Computed properties of Ni3Sb2 (Ibam)

This crystal was modelled from Pd3Sb2 (Ibam) by replacing Pd by Ni.

How was it computed?
Structure relaxed by r2SCAN in our DFT code. Relaxed separately: the hybrid HSE06 (our DFT code), PBEsol (our DFT code) and the machine-learned potential MACE-MPA-0.

Computing times, on virtual CPUs of a shared AMD EPYC server
Method | k-points | One run
r2SCAN (our DFT code) | 7×7×7 | 1.7 min on 1 CPU
r2SCAN (VASP) | 7×7×7 | not given
PBEsol (our DFT code) | 7×7×7 | 47 s on 1 CPU
r2SCAN (our DFT code, second run) | 7×7×7 | 73 s on 1 CPU
HSEsol (our DFT code) | 7×7×7 | 65 s on 12 CPUs
HSE06 (our DFT code) | 7×7×7 | 2.7 min on 12 CPUs
MACE-MPA-0 | n/a | under 1 s on 1 CPU
PBEsol+DMFT (w2dynamics) | 8×8×8 | not given
One run is the wall time to compute the 10-atom cell from scratch, at fixed geometry with those k-points, plus any analysis of its bands, orbitals and charges, which differs between methods. DMFT's k-points and times are for primitive cells, which can have fewer atoms, and one run covers its bands and all the iterations of its loop.

The properties listed below are for a state with no moment on Ni. HSE06 tends to make a metal's bands too wide and its moments too large, so a GGA is often nearer to measurement. The density of states is a broadened average over interpolated bands, and can be 20% or more from the value at the Fermi level itself.

What does the calculation predict?
Property | r2SCAN | HSE06 | PBEsol | MACE-MPA-0
Formation energy (eV/atom) | −0.118 | −0.200 | −0.187 | −0.161
Volume per atom (Å³) | 15.72 | 15.50 | 15.39 | 16.05
Bulk modulus (GPa) | n/a | n/a | 131 | n/a
Density of states at E_F (states/eV per atom) | 0.47 | 0.35 | 0.50 | n/a
Shear modulus (GPa) | n/a | n/a | 31 | n/a
Debye temperature from elasticity (K) | n/a | n/a | 249 | n/a

It has no band gap in r2SCAN, and the states at the Fermi level are mainly Ni d. It has none in HSEsol or HSE06 either. Dynamical mean-field theory (PBEsol+DMFT in w2dynamics; U = 8.5 eV and J = 0.93 eV on Ni d; a static U of 2 eV on Sb p) describes the paramagnet at 600 K. Such results depend on U and J, and some true Mott insulators stay metals. The paramagnet is a Fermi liquid. It has a mass enhancement of 1.3 and no large unscreened d moment.

What is known of its stability?
At 0 K, PBEsol finds no imaginary vibration at the zone centre, though MACE-MPA-0 finds almost no stiffness against one strain.

Where are the atoms?
data_Ni3Sb2
_symmetry_space_group_name_H-M 'Ibam'
_symmetry_Int_Tables_number 72
_cell_length_a 6.128
_cell_length_b 10.398
_cell_length_c 4.936
_cell_angle_alpha 90
_cell_angle_beta 90
_cell_angle_gamma 90
loop_
_atom_site_label
_atom_site_fract_x
_atom_site_fract_y
_atom_site_fract_z
Ni1 0 0 0.25
Ni2 0.3573 0.0973 0
Sb1 0.256 0.3478 0